Relaxed structures: Mo2STe3

The amount of Sb in Mo2STe3 was varied, by putting it in place of one Te atom (site 3 of 3) in cells of 24 and 12 atoms. In each cell the atoms and the lattice relaxed.

Sb substituting for Te (site 3 of 3) in Mo2STe3 (P3m1), 8.33% Sb, spin-polarized, relaxed in rev-vdW-DF2 (VASP):
{"group": "P3m1", "cell": {"a": 6.848, "c": 13.6}, "sites": [["Mo", "1a", 0, 0, 0.2323], ["Mo", "1b", "1/3", "2/3", 0.7572], ["Mo", "3d", 0.3268, 0.1634, 0.7583], ["Mo", "3d", 0.5, 0, 0.2315], ["S", "1b", "1/3", "2/3", 0.1253], ["S", "3d", 0.3329, 0.1665, 0.1254], ["Sb", "1a", 0, 0, 0.6121], ["Te", "1a", 0, 0, 0.897], ["Te", "1b", "1/3", "2/3", 0.3705], ["Te", "3d", 0.334, 0.167, 0.3708], ["Te", "3d", 0.5001, 0.0002, 0.6216], ["Te", "3d", 0.5004, 0.0007, 0.8943]]}

Sb substituting for Te (site 3 of 3) in Mo2STe3 (P3m1), 16.7% Sb, spin-polarized, relaxed in rev-vdW-DF2 (VASP):
12
Lattice="1.6999 -2.9442 0 -3.3997 0 0 0 0 -27.455" pbc="T T T"
Te 0 -1.963 -26.003
Mo -1.7 -0.981 -24.13
Te 0 -1.963 -22.266
Te -1.7 -0.981 -18.856
Mo 0 -1.963 -16.96
S -1.7 -0.981 -15.502
Te 0 -1.963 -12.322
Mo -1.7 -0.981 -10.458
Sb 0 -1.963 -8.405
Te -1.7 -0.981 -5.029
Mo 0 -1.963 -3.125
S -1.7 -0.981 -1.673
